BaRbFe4As4 (Cmmm)

BaRbFe4As4 was built from CsRbFe4As4 (Cmmm; itself made from RbFe2As2 by substitution) by replacing Cs by Ba.

Structure relaxed by PBE in our DFT code. Also run on that structure: LDA (VASP). Relaxed separately: the machine-learned potential SevenNet-l3i5.

Computing times, on virtual CPUs of a shared Intel Xeon (Granite Rapids) server
Method | k-points | One run
PBE (our DFT code) | 7×7×7 | 3.6 min on 2 CPUs
LDA (VASP) | 7×7×7 | not given
SevenNet-l3i5 | n/a | under 1 s on 1 CPU
One run is the wall time to compute the 10-atom cell from scratch, at fixed geometry with those k-points, plus any analysis of its bands, orbitals and charges, which differs between methods.

The density of states is a broadened average over interpolated bands, and can be 20% or more from the value at the Fermi level itself. Bulk BaRbFe4As4 was computed with parallel spins. At its relaxed geometry under PBE, the lower of two antiparallel starts ends within 15 meV per magnetic atom, so the true order is left open.

data_BaRbFe4As4
_symmetry_space_group_name_H-M 'Cmmm'
_symmetry_Int_Tables_number 65
_cell_length_a 5.452
_cell_length_b 13.532
_cell_length_c 5.454
_cell_angle_alpha 90
_cell_angle_beta 90
_cell_angle_gamma 90
loop_
_atom_site_label
_atom_site_fract_x
_atom_site_fract_y
_atom_site_fract_z
Fe1 0.25 0.25 0.2506
As1 0 0.346 0
As2 0 0.1534 0.5
Rb1 0 0 0
Ba1 0 0.5 0.5

Formation energy (eV/atom): PBE gives −0.404, SevenNet-l3i5 gives −0.449
Spin moment per atom (μB): PBE gives 0.19, LDA gives 0.00
Volume per atom (Å³): PBE gives 20.12, SevenNet-l3i5 gives 20.30
Bulk modulus (GPa): SevenNet-l3i5 gives 61
Density of states at E_F (states/eV per atom): PBE gives 0.89, LDA gives 0.89

It has no band gap in PBE, and the states at the Fermi level are mainly Fe d.

At 0 K, SevenNet-l3i5 finds no imaginary vibration in a supercell of 80 atoms.